Computed properties of Pb4Ga2NbVO12 (I4/mmm)

This crystal was derived from Pb2GaNbO6 (P4/mmm; itself made from PbTiO3 by substitution) by replacing 50% of the Nb by V in an ordered pattern.

Method
Structure relaxed by PBEsol in the program Quantum ESPRESSO. Relaxed separately: the machine-learned potential PET-OMat-S.

Computing times, on virtual CPUs of a shared server
Method | k-points | One run
PBEsol (Quantum ESPRESSO) | 6×6×6 | 3.2 min on 16 CPUs
PET-OMat-S | n/a | under 1 s on 1 CPU
One run is the wall time to compute the 20-atom cell from scratch, at fixed geometry with those k-points, plus any analysis of its bands, orbitals and charges, which differs between methods.

A machine-learned potential finds that this structure, once disturbed, distorts and gains at least 47 meV per atom. Spin-orbit coupling is left out of the properties listed below, though the crystal holds Pb.

Properties
Method | Band gap (eV) | Formation energy (eV/atom) | Volume per atom (Å³) | Bulk modulus (GPa)
PBEsol | 0.25 | −1.833 | 12.04 | n/a
PET-OMat-S | n/a | n/a | 12.64 | 152

The PBEsol gap is so narrow that the bands may be crossed or inverted.

Stability
At 0 K, PET-OMat-S finds it unstable, with imaginary vibration at the zone centre (down to 236i cm⁻¹).

Structure
The crystal is tetragonal (I4/mmm). Its primitive cell in POSCAR format:
Pb4Ga2NbVO12
1.0
-3.9088 0 -3.9088
3.9088 0 -3.9088
0 -7.8805 3.9088
O Ga V Nb Pb
12 2 1 1 4
Direct
0.2439 0.7439 0
0.7561 0.2561 0
0.7561 0.7439 0
0.2439 0.2561 0
0.3761 0.8761 0.7523
0.8826 0.3826 0.7653
0.5 0 0.5
0 0.5 0.5
0 0 0.5
0.5 0.5 0.5
0.1174 0.6174 0.2347
0.6239 0.1239 0.2477
0.2495 0.7495 0.4989
0.7505 0.2505 0.5011
0 0.5 0
0.5 0 0
0.3624 0.3624 0.7249
0.8624 0.8624 0.7249
0.1376 0.1376 0.2751
0.6376 0.6376 0.2751